Relaxed structures: GaSb

Biaxial strain was applied to GaSb in the (111) plane. Positive strain is tensile. The atoms and the rest of the lattice relaxed, so that the only stress is the imposed one.

GaSb (F-43m), relaxed in optB86b-vdW (VASP):
{"group": "F-43m", "cell": {"a": 6.163}, "sites": [["Ga", "4a", 0, 0, 0], ["Sb", "4d", 0.25, 0.25, 0.75]]}

GaSb (F-43m), relaxed in LAK (VASP):
{"group": "F-43m", "cell": {"a": 6.257}, "sites": [["Ga", "4a", 0, 0, 0], ["Sb", "4d", 0.25, 0.25, 0.75]]}

GaSb (F-43m), +0.8% biaxial strain in the (111) plane, relaxed in r2SCAN (our DFT code):
{"group": "R3m", "cell": {"a": 4.371, "c": 10.583}, "sites": [["Ga", "3a", 0, 0, 0.0005], ["Sb", "3a", 0, 0, 0.7495]]}

GaSb (F-43m), +0.8% biaxial strain in the (111) plane, relaxed in PBEsol (our DFT code):
{"group": "R3m", "cell": {"a": 4.356, "c": 10.54}, "sites": [["Ga", "3a", 0, 0, 0.9993], ["Sb", "3a", 0, 0, 0.2507]]}

GaSb (F-43m), +0.8% biaxial strain in the (111) plane, relaxed in optB86b-vdW (VASP):
{"group": "R3m", "cell": {"a": 4.393, "c": 10.627}, "sites": [["Ga", "3a", 0, 0, 0.0007], ["Sb", "3a", 0, 0, 0.7493]]}

GaSb (F-43m), +0.8% biaxial strain in the (111) plane, relaxed in LAK (VASP):
{"group": "R3m", "cell": {"a": 4.46, "c": 10.812}, "sites": [["Ga", "3a", 0, 0, 0.0004], ["Sb", "3a", 0, 0, 0.7496]]}

GaSb (F-43m), +1.6% biaxial strain in the (111) plane, relaxed in r2SCAN (our DFT code):
{"group": "R3m", "cell": {"a": 4.405, "c": 10.547}, "sites": [["Ga", "3a", 0, 0, 0.001], ["Sb", "3a", 0, 0, 0.749]]}

GaSb (F-43m), +1.6% biaxial strain in the (111) plane, relaxed in PBEsol (our DFT code):
{"group": "R3m", "cell": {"a": 4.391, "c": 10.501}, "sites": [["Ga", "3a", 0, 0, 0.0012], ["Sb", "3a", 0, 0, 0.7488]]}

GaSb (F-43m), +1.6% biaxial strain in the (111) plane, relaxed in optB86b-vdW (VASP):
{"group": "R3m", "cell": {"a": 4.427, "c": 10.588}, "sites": [["Ga", "3a", 0, 0, 0.9988], ["Sb", "3a", 0, 0, 0.2512]]}

GaSb (F-43m), +1.6% biaxial strain in the (111) plane, relaxed in LAK (VASP):
{"group": "R3m", "cell": {"a": 4.495, "c": 10.791}, "sites": [["Ga", "3a", 0, 0, 0.0007], ["Sb", "3a", 0, 0, 0.7493]]}

GaSb (F-43m), +2.4% biaxial strain in the (111) plane, relaxed in r2SCAN (our DFT code):
{"group": "R3m", "cell": {"a": 4.44, "c": 10.512}, "sites": [["Ga", "3a", 0, 0, 0.0015], ["Sb", "3a", 0, 0, 0.7485]]}

GaSb (F-43m), +2.4% biaxial strain in the (111) plane, relaxed in PBEsol (our DFT code):
{"group": "R3m", "cell": {"a": 4.425, "c": 10.463}, "sites": [["Ga", "3a", 0, 0, 0.9983], ["Sb", "3a", 0, 0, 0.2517]]}

GaSb (F-43m), +2.4% biaxial strain in the (111) plane, relaxed in optB86b-vdW (VASP):
{"group": "R3m", "cell": {"a": 4.462, "c": 10.548}, "sites": [["Ga", "3a", 0, 0, 0.0017], ["Sb", "3a", 0, 0, 0.7483]]}

GaSb (F-43m), +2.4% biaxial strain in the (111) plane, relaxed in LAK (VASP):
{"group": "R3m", "cell": {"a": 4.53, "c": 10.767}, "sites": [["Ga", "3a", 0, 0, 0.0009], ["Sb", "3a", 0, 0, 0.7491]]}

GaSb (F-43m), +2.4% biaxial strain in the (111) plane, other dimensions held, relaxed in r2SCAN (our DFT code):
{"group": "R3m", "cell": {"a": 4.44, "c": 10.621}, "sites": [["Ga", "3a", 0, 0, 0.001], ["Sb", "3a", 0, 0, 0.749]]}

GaSb (F-43m), +2.4% biaxial strain in the (111) plane, other dimensions held, relaxed in PBEsol (our DFT code):
{"group": "R3m", "cell": {"a": 4.425, "c": 10.586}, "sites": [["Ga", "3a", 0, 0, 0.9989], ["Sb", "3a", 0, 0, 0.2511]]}

GaSb (F-43m), +2.4% biaxial strain in the (111) plane, other dimensions held, relaxed in optB86b-vdW (VASP):
{"group": "R3m", "cell": {"a": 4.462, "c": 10.674}, "sites": [["Ga", "3a", 0, 0, 0.0011], ["Sb", "3a", 0, 0, 0.7489]]}

GaSb (F-43m), +2.4% biaxial strain in the (111) plane, other dimensions held, relaxed in LAK (VASP):
{"group": "R3m", "cell": {"a": 4.53, "c": 10.837}, "sites": [["Ga", "3a", 0, 0, 0.0007], ["Sb", "3a", 0, 0, 0.7493]]}
